Relaxed structures: In4S

In In4S, every S atom was replaced by Se or Te. Each began in the structure of In4S, and the atoms and the lattice relaxed within its symmetry.

In4Se (P-421c), held on the lattice of In4S, relaxed in PBEsol (GPAW):
{"group": "P-42_1c", "cell": {"a": 6.126, "c": 6.496}, "sites": [["In", "8e", 0.1001, 0.7243, 0.3601], ["Se", "2a", 0, 0, 0]]}
